Relaxed structures: NbMo3C2N2

One point defect at a time was put into NbMo3C2N2: C vacancy; Mo vacancy (next to 3 C and 3 N); Nb-on-Mo antisite (next to 3 C and 3 N). The perfect cell has 32 atoms. Its lattice was held, and the atoms relaxed.

NbMo3C2N2 (P-6m2), relaxed in r2SCAN:
{"group": "P-6m2", "cell": {"a": 2.909, "c": 11.373}, "sites": [["C", "2h", "1/3", "2/3", 0.1229], ["Mo", "1a", 0, 0, 0], ["Mo", "2g", 0, 0, 0.2474], ["N", "2i", "2/3", "1/3", 0.3749], ["Nb", "1b", 0, 0, 0.5]]}

NbMo3C2N2 (P-6m2), relaxed in PBEsol:
{"group": "P-6m2", "cell": {"a": 2.887, "c": 11.326}, "sites": [["C", "2h", "1/3", "2/3", 0.1229], ["Mo", "1a", 0, 0, 0], ["Mo", "2g", 0, 0, 0.2478], ["N", "2i", "2/3", "1/3", 0.3749], ["Nb", "1b", 0, 0, 0.5]]}

NbMo3C2N2 (P-6m2), relaxed in r2SCAN+D3(BJ):
{"group": "P-6m2", "cell": {"a": 2.898, "c": 11.344}, "sites": [["C", "2h", "1/3", "2/3", 0.1229], ["Mo", "1a", 0, 0, 0], ["Mo", "2g", 0, 0, 0.2475], ["N", "2i", "2/3", "1/3", 0.3749], ["Nb", "1b", 0, 0, 0.5]]}

A neutral C vacancy in NbMo3C2N2 (P-6m2), 32-atom cell, relaxed in r2SCAN:
{"group": "P3m1", "cell": {"a": 5.817, "c": 11.373}, "sites": [["C", "1a", 0, 0, 0.8842], ["C", "3d", 0.5003, 0.0006, 0.1221], ["C", "3d", 0.5018, 0.0035, 0.876], ["Mo", "1b", "1/3", "2/3", 0.0001], ["Mo", "1b", "1/3", "2/3", 0.2476], ["Mo", "1b", "1/3", "2/3", 0.7511], ["Mo", "3d", 0.3129, 0.1565, 0.7525], ["Mo", "3d", 0.339, 0.1695, 0.9976], ["Mo", "3d", 0.3515, 0.1758, 0.2502], ["N", "1c", "2/3", "1/3", 0.3737], ["N", "1c", "2/3", "1/3", 0.6258], ["N", "3d", 0.1665, 0.333, 0.3744], ["N", "3d", 0.1674, 0.3348, 0.6248], ["Nb", "1b", "1/3", "2/3", 0.4994], ["Nb", "3d", 0.333, 0.1665, 0.5007]]}

A neutral C vacancy in NbMo3C2N2 (P-6m2), 32-atom cell, relaxed in PBEsol:
{"group": "P3m1", "cell": {"a": 5.775, "c": 11.326}, "sites": [["C", "1a", 0, 0, 0.8808], ["C", "3d", 0.5004, 0.0008, 0.1224], ["C", "3d", 0.5018, 0.0035, 0.8775], ["Mo", "1b", "1/3", "2/3", 0.2473], ["Mo", "1b", "1/3", "2/3", 0.7512], ["Mo", "1b", "1/3", "2/3", 0.9998], ["Mo", "3d", 0.33, 0.165, 0.7521], ["Mo", "3d", 0.3357, 0.1678, 0.9981], ["Mo", "3d", 0.3492, 0.1746, 0.2506], ["N", "1c", "2/3", "1/3", 0.3729], ["N", "1c", "2/3", "1/3", 0.6249], ["N", "3d", 0.1665, 0.333, 0.3742], ["N", "3d", 0.167, 0.3339, 0.6249], ["Nb", "1b", "1/3", "2/3", 0.4997], ["Nb", "3d", 0.3317, 0.1659, 0.5005]]}

A neutral C vacancy in NbMo3C2N2 (P-6m2), 32-atom cell, relaxed in r2SCAN+D3(BJ):
{"group": "P3m1", "cell": {"a": 5.795, "c": 11.344}, "sites": [["C", "1a", 0, 0, 0.8838], ["C", "3d", 0.5002, 0.0004, 0.1221], ["C", "3d", 0.5019, 0.0037, 0.8763], ["Mo", "1b", "1/3", "2/3", 0.2475], ["Mo", "1b", "1/3", "2/3", 0.7511], ["Mo", "1b", "1/3", "2/3", 0], ["Mo", "3d", 0.315, 0.1575, 0.7525], ["Mo", "3d", 0.3382, 0.1691, 0.9977], ["Mo", "3d", 0.3508, 0.1754, 0.2501], ["N", "1c", "2/3", "1/3", 0.3736], ["N", "1c", "2/3", "1/3", 0.6261], ["N", "3d", 0.1665, 0.333, 0.3743], ["N", "3d", 0.1674, 0.3348, 0.6248], ["Nb", "1b", "1/3", "2/3", 0.4994], ["Nb", "3d", 0.3329, 0.1664, 0.5007]]}

A neutral Mo vacancy (next to 3 C and 3 N) in NbMo3C2N2 (P-6m2), 32-atom cell, relaxed in r2SCAN:
{"group": "P3m1", "cell": {"a": 5.817, "c": 11.373}, "sites": [["C", "1c", "2/3", "1/3", 0.1248], ["C", "1c", "2/3", "1/3", 0.8751], ["C", "3d", 0.1662, 0.3324, 0.8783], ["C", "3d", 0.1692, 0.3384, 0.1239], ["Mo", "1a", 0, 0, 0.0049], ["Mo", "1a", 0, 0, 0.7507], ["Mo", "3d", 0.0033, 0.5017, 0.7525], ["Mo", "3d", 0.0239, 0.5119, 0.2465], ["Mo", "3d", 0.5004, 0.0009, 0.0014], ["N", "1b", "1/3", "2/3", 0.3773], ["N", "1b", "1/3", "2/3", 0.6263], ["N", "3d", 0.331, 0.1655, 0.6245], ["N", "3d", 0.3465, 0.1733, 0.3758], ["Nb", "1a", 0, 0, 0.4878], ["Nb", "3d", 0.502, 0.0041, 0.4988]]}

A neutral Mo vacancy (next to 3 C and 3 N) in NbMo3C2N2 (P-6m2), 32-atom cell, relaxed in PBEsol:
{"group": "P3m1", "cell": {"a": 5.775, "c": 11.326}, "sites": [["C", "1c", "2/3", "1/3", 0.1249], ["C", "1c", "2/3", "1/3", 0.876], ["C", "3d", 0.1664, 0.3328, 0.8784], ["C", "3d", 0.1694, 0.3389, 0.1246], ["Mo", "1a", 0, 0, 0.0048], ["Mo", "1a", 0, 0, 0.7507], ["Mo", "3d", 0.001, 0.5005, 0.7522], ["Mo", "3d", 0.0134, 0.5067, 0.2475], ["Mo", "3d", 0.5001, 0.0003, 0.0015], ["N", "1b", "1/3", "2/3", 0.3748], ["N", "1b", "1/3", "2/3", 0.6259], ["N", "3d", 0.331, 0.1655, 0.624], ["N", "3d", 0.346, 0.173, 0.375], ["Nb", "1a", 0, 0, 0.4892], ["Nb", "3d", 0.5015, 0.0029, 0.4988]]}

A neutral Mo vacancy (next to 3 C and 3 N) in NbMo3C2N2 (P-6m2), 32-atom cell, relaxed in r2SCAN+D3(BJ):
{"group": "P3m1", "cell": {"a": 5.795, "c": 11.344}, "sites": [["C", "1c", "2/3", "1/3", 0.125], ["C", "1c", "2/3", "1/3", 0.8754], ["C", "3d", 0.1662, 0.3325, 0.8784], ["C", "3d", 0.1688, 0.3376, 0.1243], ["Mo", "1a", 0, 0, 0.0051], ["Mo", "1a", 0, 0, 0.7507], ["Mo", "3d", 0.0031, 0.5015, 0.7525], ["Mo", "3d", 0.0222, 0.5111, 0.2467], ["Mo", "3d", 0.5004, 0.0008, 0.0015], ["N", "1b", "1/3", "2/3", 0.377], ["N", "1b", "1/3", "2/3", 0.6261], ["N", "3d", 0.3309, 0.1655, 0.6245], ["N", "3d", 0.3462, 0.1731, 0.3752], ["Nb", "1a", 0, 0, 0.4878], ["Nb", "3d", 0.5019, 0.0038, 0.4987]]}

A neutral Nb-on-Mo antisite (next to 3 C and 3 N) in NbMo3C2N2 (P-6m2), 32-atom cell, relaxed in r2SCAN:
{"group": "P3m1", "cell": {"a": 5.817, "c": 11.373}, "sites": [["C", "1c", "2/3", "1/3", 0.1229], ["C", "1c", "2/3", "1/3", 0.8764], ["C", "3d", 0.167, 0.334, 0.8765], ["C", "3d", 0.1686, 0.3372, 0.121], ["Mo", "1a", 0, 0, 0.7529], ["Mo", "1a", 0, 0, 0], ["Mo", "3d", 0.0007, 0.5003, 0.9993], ["Mo", "3d", 0.0036, 0.5018, 0.247], ["Mo", "3d", 0.5017, 0.0035, 0.7526], ["N", "1b", "1/3", "2/3", 0.3753], ["N", "1b", "1/3", "2/3", 0.6255], ["N", "3d", 0.3336, 0.1668, 0.6255], ["N", "3d", 0.335, 0.1675, 0.3762], ["Nb", "1a", 0, 0, 0.2493], ["Nb", "1a", 0, 0, 0.5011], ["Nb", "3d", 0.5002, 0.0004, 0.5007]]}

A neutral Nb-on-Mo antisite (next to 3 C and 3 N) in NbMo3C2N2 (P-6m2), 32-atom cell, relaxed in PBEsol:
{"group": "P3m1", "cell": {"a": 5.775, "c": 11.326}, "sites": [["C", "1c", "2/3", "1/3", 0.1225], ["C", "1c", "2/3", "1/3", 0.876], ["C", "3d", 0.1669, 0.3338, 0.8767], ["C", "3d", 0.1688, 0.3375, 0.1211], ["Mo", "1a", 0, 0, 0.7524], ["Mo", "1a", 0, 0, 0], ["Mo", "3d", 0.0005, 0.5002, 0.9993], ["Mo", "3d", 0.0014, 0.5007, 0.2475], ["Mo", "3d", 0.5004, 0.0009, 0.7522], ["N", "1b", "1/3", "2/3", 0.3751], ["N", "1b", "1/3", "2/3", 0.6253], ["N", "3d", 0.3336, 0.1668, 0.6255], ["N", "3d", 0.3354, 0.1677, 0.3763], ["Nb", "1a", 0, 0, 0.2495], ["Nb", "1a", 0, 0, 0.501], ["Nb", "3d", 0.5002, 0.0004, 0.5007]]}

A neutral Nb-on-Mo antisite (next to 3 C and 3 N) in NbMo3C2N2 (P-6m2), 32-atom cell, relaxed in r2SCAN+D3(BJ):
{"group": "P3m1", "cell": {"a": 5.795, "c": 11.344}, "sites": [["C", "1c", "2/3", "1/3", 0.1229], ["C", "1c", "2/3", "1/3", 0.8768], ["C", "3d", 0.167, 0.3341, 0.8764], ["C", "3d", 0.1686, 0.3371, 0.121], ["Mo", "1a", 0, 0, 0.7527], ["Mo", "1a", 0, 0, 0], ["Mo", "3d", 0.0008, 0.5004, 0.9993], ["Mo", "3d", 0.0034, 0.5017, 0.2472], ["Mo", "3d", 0.5026, 0.0052, 0.7525], ["N", "1b", "1/3", "2/3", 0.3753], ["N", "1b", "1/3", "2/3", 0.6258], ["N", "3d", 0.3334, 0.1667, 0.6255], ["N", "3d", 0.3352, 0.1676, 0.3761], ["Nb", "1a", 0, 0, 0.2494], ["Nb", "1a", 0, 0, 0.501], ["Nb", "3d", 0.5001, 0.0002, 0.5007]]}
